Relaxed structures: Pd3Ni3Ag2AuSn6

Biaxial strain was applied to Pd3Ni3Ag2AuSn6 in the (10-10) plane. Positive strain is tensile. Indices refer to the conventional cell of the ordered crystal (R3). On the hexagonal axes of the simpler crystal in which Ag and Au aren't told apart, (10-10) is of the type {11-20}. The atoms and the rest of the lattice relaxed, so that the only stress is the imposed one.

Pd3Ni3Ag2AuSn6 (R3), relaxed in HSEsol:
{"group": "R3", "cell": {"a": 7.449, "c": 16.325}, "sites": [["Ag", "3a", 0, 0, 0.5488], ["Ag", "3a", 0, 0, 0.8817], ["Au", "3a", 0, 0, 0.2145], ["Ni", "9b", 0, 0.6665, 0.2949], ["Pd", "3a", 0, 0, 0.0482], ["Pd", "3a", 0, 0, 0.3835], ["Pd", "3a", 0, 0, 0.7164], ["Sn", "9b", 0.0001, 0.6677, 0.1283], ["Sn", "9b", 0.0002, 0.3337, 0.9791]]}

Pd3Ni3Ag2AuSn6 (R3), -2% biaxial strain in the (10-10) plane, relaxed in r2SCAN:
15
Lattice="0 -5.3867 4.445 -3.6989 -5.3865 -2.2223 3.6988 -5.3865 -2.2223" pbc="T T T"
Sn -1.204 -8.695 -2.226
Ni -1.247 -6.012 -2.217
Sn 1.232 -5.72 -2.223
Pd 0.017 -15.385 -0.008
Au -0.034 -12.697 0.003
Pd 0.017 -9.967 0.003
Sn 2.494 -8.692 0.006
Ag -0.026 -7.293 -0.003
Ni 2.452 -6.005 -0.004
Sn -2.464 -5.717 0.002
Pd 0.013 -4.585 0.001
Ag -0.027 -1.913 0.004
Sn -1.211 -8.694 2.221
Ni -1.248 -6.015 2.222
Sn 1.237 -5.728 2.22

Pd3Ni3Ag2AuSn6 (R3), -2% biaxial strain in the (10-10) plane, relaxed in PBEsol:
15
Lattice="-0.0001 -5.3464 4.4209 -3.6781 -5.3467 -2.2108 3.6781 -5.3467 -2.2109" pbc="T T T"
Sn -1.198 -8.624 -2.211
Ni -1.242 -5.964 -2.207
Sn 1.227 -5.688 -2.21
Pd 0.016 -15.269 -0.008
Au -0.031 -12.6 0.003
Pd 0.016 -9.896 0.002
Sn 2.48 -8.621 0.001
Ag -0.026 -7.239 -0.003
Ni 2.436 -5.958 -0.003
Sn -2.45 -5.685 0
Pd 0.013 -4.554 0
Ag -0.027 -1.897 0.002
Sn -1.199 -8.623 2.209
Ni -1.243 -5.965 2.21
Sn 1.228 -5.695 2.209

Pd3Ni3Ag2AuSn6 (R3), -2% biaxial strain in the (10-10) plane, relaxed in HSE06:
15
Lattice="0.0002 -5.3918 4.4352 -3.6903 -5.3904 -2.216 3.6901 -5.3904 -2.2157" pbc="T T T"
Sn -1.201 -8.708 -2.223
Ni -1.243 -6.013 -2.21
Sn 1.228 -5.719 -2.217
Pd 0.011 -15.396 -0.004
Au -0.029 -12.706 0.004
Pd 0.014 -9.977 0.005
Sn 2.49 -8.705 0.011
Ag -0.025 -7.302 -0.002
Ni 2.447 -6.008 -0.003
Sn -2.46 -5.714 0.004
Pd 0.011 -4.592 0.002
Ag -0.025 -1.916 0.005
Sn -1.212 -8.707 2.218
Ni -1.242 -6.017 2.218
Sn 1.235 -5.728 2.217

Pd3Ni3Ag2AuSn6 (R3), -2% biaxial strain in the (10-10) plane, relaxed in HSEsol:
15
Lattice="-0.0001 -5.3341 4.388 -3.6499 -5.3324 -2.1919 3.65 -5.3324 -2.192" pbc="T T T"
Sn -1.187 -8.611 -2.196
Ni -1.231 -5.948 -2.187
Sn 1.215 -5.668 -2.193
Pd 0.011 -15.229 -0.003
Au -0.028 -12.565 0.005
Pd 0.013 -9.866 0.005
Sn 2.463 -8.608 0.009
Ag -0.024 -7.219 -0.001
Ni 2.419 -5.944 -0.002
Sn -2.433 -5.663 0.004
Pd 0.01 -4.54 0.002
Ag -0.024 -1.892 0.004
Sn -1.195 -8.61 2.195
Ni -1.23 -5.951 2.194
Sn 1.22 -5.676 2.193

Pd3Ni3Ag2AuSn6 (R3), -1% biaxial strain in the (10-10) plane, relaxed in r2SCAN:
15
Lattice="0 -5.4416 4.4024 -3.7366 -5.4415 -2.201 3.7366 -5.4415 -2.2011" pbc="T T T"
Sn -1.229 -8.784 -2.205
Ni -1.253 -6.071 -2.198
Sn 1.245 -5.779 -2.202
Pd 0.009 -15.542 -0.004
Au -0.018 -12.828 0.002
Pd 0.009 -10.068 0.002
Sn 2.506 -8.783 0.006
Ag -0.013 -7.368 -0.001
Ni 2.483 -6.067 -0.002
Sn -2.49 -5.777 0.003
Pd 0.007 -4.631 0.001
Ag -0.014 -1.933 0.002
Sn -1.238 -8.784 2.2
Ni -1.253 -6.074 2.201
Sn 1.249 -5.783 2.199

Pd3Ni3Ag2AuSn6 (R3), -1% biaxial strain in the (10-10) plane, relaxed in PBEsol:
15
Lattice="-0.0001 -5.4011 4.378 -3.7156 -5.4012 -2.189 3.7157 -5.4012 -2.1892" pbc="T T T"
Sn -1.224 -8.713 -2.19
Ni -1.247 -6.024 -2.187
Sn 1.239 -5.746 -2.188
Pd 0.009 -15.425 -0.004
Au -0.016 -12.729 0.001
Pd 0.009 -9.996 0.001
Sn 2.491 -8.711 0.002
Ag -0.013 -7.312 -0.001
Ni 2.469 -6.02 -0.001
Sn -2.475 -5.744 0.001
Pd 0.007 -4.599 0
Ag -0.014 -1.917 0.002
Sn -1.226 -8.712 2.188
Ni -1.248 -6.025 2.189
Sn 1.24 -5.75 2.188

Pd3Ni3Ag2AuSn6 (R3), -1% biaxial strain in the (10-10) plane, relaxed in HSE06:
15
Lattice="-0.0001 -5.4463 4.394 -3.7278 -5.4457 -2.1961 3.7279 -5.4457 -2.1962" pbc="T T T"
Sn -1.225 -8.798 -2.204
Ni -1.25 -6.072 -2.193
Sn 1.241 -5.778 -2.198
Pd 0.006 -15.553 -0.003
Au -0.015 -12.836 0.002
Pd 0.008 -10.078 0.002
Sn 2.502 -8.797 0.01
Ag -0.013 -7.377 -0.001
Ni 2.478 -6.069 -0.002
Sn -2.485 -5.775 0.004
Pd 0.006 -4.637 0.001
Ag -0.012 -1.936 0.003
Sn -1.239 -8.798 2.197
Ni -1.248 -6.076 2.197
Sn 1.247 -5.782 2.196

Pd3Ni3Ag2AuSn6 (R3), -1% biaxial strain in the (10-10) plane, relaxed in HSEsol:
15
Lattice="-0.0002 -5.3878 4.3462 -3.6871 -5.3871 -2.1722 3.6873 -5.3871 -2.1724" pbc="T T T"
Sn -1.212 -8.7 -2.178
Ni -1.237 -6.008 -2.169
Sn 1.228 -5.726 -2.173
Pd 0.006 -15.384 -0.002
Au -0.014 -12.694 0.002
Pd 0.007 -9.966 0.002
Sn 2.474 -8.699 0.007
Ag -0.012 -7.293 -0.001
Ni 2.45 -6.005 -0.002
Sn -2.458 -5.724 0.003
Pd 0.005 -4.585 0.001
Ag -0.012 -1.911 0.003
Sn -1.222 -8.699 2.173
Ni -1.236 -6.01 2.173
Sn 1.232 -5.73 2.172

Pd3Ni3Ag2AuSn6 (R3), +1% biaxial strain in the (10-10) plane, relaxed in r2SCAN:
15
Lattice="-0.0001 -5.5517 4.3148 -3.812 -5.5514 -2.157 3.8121 -5.5514 -2.1571" pbc="T T T"
Sn -1.277 -8.962 -2.162
Ni -1.263 -6.196 -2.159
Sn 1.266 -5.894 -2.157
Pd -0.012 -15.855 0.006
Au 0.021 -13.092 -0.001
Pd -0.011 -10.267 -0.001
Sn 2.532 -8.964 0.005
Ag 0.013 -7.517 0.004
Ni 2.549 -6.203 0.002
Sn -2.542 -5.895 0.003
Pd -0.007 -4.72 -0.001
Ag 0.015 -1.974 -0.004
Sn -1.291 -8.964 2.158
Ni -1.263 -6.189 2.158
Sn 1.27 -5.888 2.156

Pd3Ni3Ag2AuSn6 (R3), +1% biaxial strain in the (10-10) plane, relaxed in PBEsol:
15
Lattice="-0.0001 -5.5104 4.2902 -3.7907 -5.5102 -2.1447 3.7907 -5.5102 -2.1449" pbc="T T T"
Sn -1.274 -8.889 -2.147
Ni -1.254 -6.148 -2.147
Sn 1.261 -5.86 -2.144
Pd -0.011 -15.735 0.004
Au 0.019 -12.99 0
Pd -0.011 -10.196 -0.001
Sn 2.515 -8.89 0.003
Ag 0.013 -7.461 0.002
Ni 2.536 -6.153 0.002
Sn -2.527 -5.861 0.001
Pd -0.008 -4.689 -0.001
Ag 0.015 -1.957 -0.003
Sn -1.28 -8.889 2.145
Ni -1.255 -6.144 2.145
Sn 1.261 -5.855 2.144

Pd3Ni3Ag2AuSn6 (R3), +1% biaxial strain in the (10-10) plane, relaxed in HSE06:
15
Lattice="-0.0005 -5.5561 4.3033 -3.8029 -5.5558 -2.1508 3.8034 -5.5558 -2.1517" pbc="T T T"
Sn -1.274 -8.978 -2.16
Ni -1.261 -6.197 -2.153
Sn 1.263 -5.892 -2.153
Pd -0.007 -15.867 0.006
Au 0.018 -13.1 0
Pd -0.009 -10.278 -0.001
Sn 2.528 -8.979 0.009
Ag 0.012 -7.527 0.003
Ni 2.542 -6.202 0.001
Sn -2.537 -5.894 0.004
Pd -0.006 -4.728 -0.001
Ag 0.013 -1.978 -0.004
Sn 1.269 -5.886 2.15
Sn -1.292 -8.98 2.152
Ni -1.26 -6.188 2.152

Pd3Ni3Ag2AuSn6 (R3), +1% biaxial strain in the (10-10) plane, relaxed in HSEsol:
15
Lattice="-0.0005 -5.4964 4.2556 -3.7614 -5.4961 -2.1269 3.7619 -5.4961 -2.1278" pbc="T T T"
Sn -1.261 -8.877 -2.134
Ni -1.246 -6.131 -2.128
Sn 1.25 -5.839 -2.128
Pd -0.007 -15.694 0.005
Au 0.016 -12.954 -0.001
Pd -0.009 -10.164 0
Sn 2.498 -8.879 0.006
Ag 0.012 -7.441 0.003
Ni 2.515 -6.136 0
Sn -2.508 -5.842 0.003
Pd -0.005 -4.674 -0.001
Ag 0.013 -1.952 -0.003
Sn -1.277 -8.879 2.129
Ni -1.245 -6.125 2.128
Sn 1.254 -5.834 2.126

Pd3Ni3Ag2AuSn6 (R3), +2% biaxial strain in the (10-10) plane, relaxed in r2SCAN:
15
Lattice="-0.0002 -5.6062 4.2705 -3.8497 -5.6065 -2.1354 3.8499 -5.6065 -2.1358" pbc="T T T"
Sn -1.301 -9.049 -2.143
Ni -1.268 -6.263 -2.141
Sn 1.276 -5.952 -2.134
Pd -0.028 -16.012 0.011
Au 0.054 -13.226 0
Pd -0.028 -10.367 -0.006
Sn 2.546 -9.052 0.008
Ag 0.025 -7.592 0.008
Ni 2.582 -6.285 0.004
Sn -2.57 -5.953 0.001
Pd -0.016 -4.763 -0.004
Ag 0.031 -1.995 -0.011
Sn -1.314 -9.054 2.134
Ni -1.268 -6.236 2.135
Sn 1.28 -5.937 2.133

Pd3Ni3Ag2AuSn6 (R3), +2% biaxial strain in the (10-10) plane, relaxed in PBEsol:
15
Lattice="-0.0002 -5.5644 4.2454 -3.8281 -5.5651 -2.1234 3.8283 -5.5651 -2.1238" pbc="T T T"
Sn -1.299 -8.976 -2.127
Ni -1.257 -6.213 -2.129
Sn 1.271 -5.916 -2.122
Pd -0.024 -15.891 0.006
Au 0.042 -13.121 -0.001
Pd -0.023 -10.294 -0.004
Sn 2.527 -8.978 0.003
Ag 0.026 -7.535 0.003
Ni 2.571 -6.226 0.003
Sn -2.554 -5.917 -0.001
Pd -0.018 -4.732 -0.002
Ag 0.029 -1.977 -0.006
Sn -1.305 -8.977 2.121
Ni -1.258 -6.202 2.123
Sn 1.271 -5.905 2.121

Pd3Ni3Ag2AuSn6 (R3), +2% biaxial strain in the (10-10) plane, relaxed in HSE06:
15
Lattice="-0.0007 -5.6102 4.2601 -3.8405 -5.6112 -2.1308 3.8412 -5.6112 -2.132" pbc="T T T"
Sn -1.297 -9.067 -2.142
Ni -1.267 -6.263 -2.135
Sn 1.274 -5.949 -2.131
Pd -0.018 -16.024 0.01
Au 0.046 -13.234 -0.001
Pd -0.023 -10.379 -0.007
Sn 2.543 -9.069 0.008
Ag 0.022 -7.602 0.009
Ni 2.574 -6.284 0.002
Sn -2.564 -5.952 0.002
Pd -0.01 -4.772 -0.006
Ag 0.025 -1.999 -0.013
Sn -1.317 -9.073 2.128
Ni -1.267 -6.228 2.13
Sn 1.279 -5.933 2.127

Pd3Ni3Ag2AuSn6 (R3), +2% biaxial strain in the (10-10) plane, relaxed in HSEsol:
15
Lattice="-0.0007 -5.5499 4.2127 -3.7986 -5.551 -2.1071 3.7993 -5.551 -2.1084" pbc="T T T"
Sn -1.286 -8.964 -2.116
Ni -1.251 -6.196 -2.111
Sn 1.261 -5.896 -2.108
Pd -0.016 -15.849 0.007
Au 0.039 -13.086 -0.002
Pd -0.02 -10.264 -0.005
Sn 2.512 -8.967 0.005
Ag 0.023 -7.516 0.006
Ni 2.547 -6.211 0.001
Sn -2.535 -5.899 0.001
Pd -0.011 -4.718 -0.004
Ag 0.025 -1.973 -0.009
Sn -1.302 -8.968 2.105
Ni -1.251 -6.173 2.107
Sn 1.265 -5.883 2.103

Pd3Ni3Ag2AuSn6 (R3), +2% biaxial strain in the (10-10) plane, other dimensions held, relaxed in r2SCAN:
15
Lattice="0 -5.6064 4.3582 -3.8498 -5.6064 -2.1791 3.8498 -5.6064 -2.1791" pbc="T T T"
Sn -1.287 -9.055 -2.188
Ni -1.277 -6.251 -2.183
Sn 1.277 -5.945 -2.179
Pd -0.014 -16.02 0.007
Au 0.03 -13.228 0
Pd -0.016 -10.377 -0.003
Sn 2.56 -9.056 0.01
Ag 0.012 -7.596 0.004
Ni 2.574 -6.261 0.003
Sn -2.569 -5.945 0.002
Pd -0.008 -4.773 -0.001
Ag 0.015 -1.997 -0.006
Sn -1.303 -9.057 2.178
Ni -1.277 -6.236 2.179
Sn 1.282 -5.938 2.177

Pd3Ni3Ag2AuSn6 (R3), +2% biaxial strain in the (10-10) plane, other dimensions held, relaxed in PBEsol:
15
Lattice="0 -5.5648 4.3338 -3.8282 -5.5648 -2.1669 3.8282 -5.5648 -2.1669" pbc="T T T"
Sn -1.283 -8.979 -2.172
Ni -1.267 -6.204 -2.17
Sn 1.272 -5.91 -2.166
Pd -0.012 -15.898 0.004
Au 0.021 -13.123 -0.001
Pd -0.012 -10.305 -0.001
Sn 2.543 -8.98 0.005
Ag 0.013 -7.538 0.002
Ni 2.561 -6.209 0.003
Sn -2.553 -5.911 0.001
Pd -0.009 -4.742 -0.001
Ag 0.015 -1.979 -0.003
Sn -1.293 -8.98 2.167
Ni -1.269 -6.198 2.167
Sn 1.273 -5.905 2.165

Pd3Ni3Ag2AuSn6 (R3), +2% biaxial strain in the (10-10) plane, other dimensions held, relaxed in HSE06:
15
Lattice="0 -5.6109 4.3481 -3.8408 -5.6109 -2.174 3.8408 -5.6109 -2.174" pbc="T T T"
Sn -1.282 -9.074 -2.186
Ni -1.275 -6.25 -2.177
Sn 1.274 -5.94 -2.175
Pd -0.009 -16.033 0.007
Au 0.026 -13.236 0
Pd -0.013 -10.39 -0.002
Sn 2.557 -9.074 0.013
Ag 0.01 -7.606 0.005
Ni 2.566 -6.26 0.002
Sn -2.563 -5.941 0.004
Pd -0.005 -4.783 -0.003
Ag 0.013 -2.002 -0.007
Sn -1.305 -9.077 2.174
Ni -1.275 -6.229 2.174
Sn 1.281 -5.933 2.172

Pd3Ni3Ag2AuSn6 (R3), +2% biaxial strain in the (10-10) plane, other dimensions held, relaxed in HSEsol:
15
Lattice="0 -5.5506 4.3006 -3.7989 -5.5506 -2.1503 3.7989 -5.5506 -2.1503" pbc="T T T"
Sn -1.271 -8.971 -2.16
Ni -1.26 -6.185 -2.152
Sn 1.261 -5.889 -2.151
Pd -0.007 -15.857 0.006
Au 0.02 -13.087 -0.001
Pd -0.011 -10.274 -0.001
Sn 2.527 -8.972 0.01
Ag 0.011 -7.518 0.003
Ni 2.539 -6.192 0.001
Sn -2.534 -5.891 0.003
Pd -0.005 -4.728 -0.002
Ag 0.012 -1.974 -0.005
Sn -1.289 -8.973 2.15
Sn 1.267 -5.883 2.148
Ni -1.26 -6.172 2.15
